Relaxed structures: CuMnO2

A uniaxial stress strained CuMnO2 along [001]. Positive strain is tensile. The atoms and the rest of the lattice relaxed, so that the only stress is the imposed one.

CuMnO2 (P-1), spin-polarized, relaxed in PBE (VASP):
{"group": "P-1", "cell": {"a": 2.888, "b": 3.183, "c": 5.928, "alpha": 102.05, "beta": 90.34, "gamma": 116.6}, "sites": [["Cu", "1f", 0.5, 0, 0.5], ["Mn", "1a", 0, 0, 0], ["O", "2i", 0.4083, 0.8172, 0.1795]]}

CuMnO2 (P-1), -1.5% uniaxial strain along [001], spin-polarized, relaxed in PBE (VASP):
{"group": "P-1", "cell": {"a": 2.897, "b": 3.194, "c": 5.84, "alpha": 100.66, "beta": 90.34, "gamma": 116.6}, "sites": [["Cu", "1f", 0.5, 0, 0.5], ["Mn", "1a", 0, 0, 0], ["O", "2i", 0.4016, 0.8038, 0.1789]]}

CuMnO2 (P-1), +1.5% uniaxial strain along [001], spin-polarized, relaxed in PBE (VASP):
{"group": "P-1", "cell": {"a": 2.878, "b": 3.17, "c": 6.017, "alpha": 103.28, "beta": 90.34, "gamma": 116.6}, "sites": [["Cu", "1f", 0.5, 0, 0.5], ["Mn", "1a", 0, 0, 0], ["O", "2i", 0.4143, 0.8295, 0.1804]]}

CuMnO2 (P-1), +3% uniaxial strain along [001], spin-polarized, relaxed in PBE (VASP):
{"group": "P-1", "cell": {"a": 2.867, "b": 3.16, "c": 6.107, "alpha": 104.55, "beta": 90.37, "gamma": 116.54}, "sites": [["Cu", "1f", 0.5, 0, 0.5], ["Mn", "1a", 0, 0, 0], ["O", "2i", 0.421, 0.8426, 0.1814]]}

CuMnO2 (P-1), +3% uniaxial strain along [001], other dimensions held, spin-polarized, relaxed in PBE (VASP):
{"group": "P-1", "cell": {"a": 2.888, "b": 3.187, "c": 6.106, "alpha": 102.41, "beta": 90.35, "gamma": 116.56}, "sites": [["Cu", "1f", 0.5, 0, 0.5], ["Mn", "1a", 0, 0, 0], ["O", "2i", 0.4195, 0.8385, 0.1821]]}
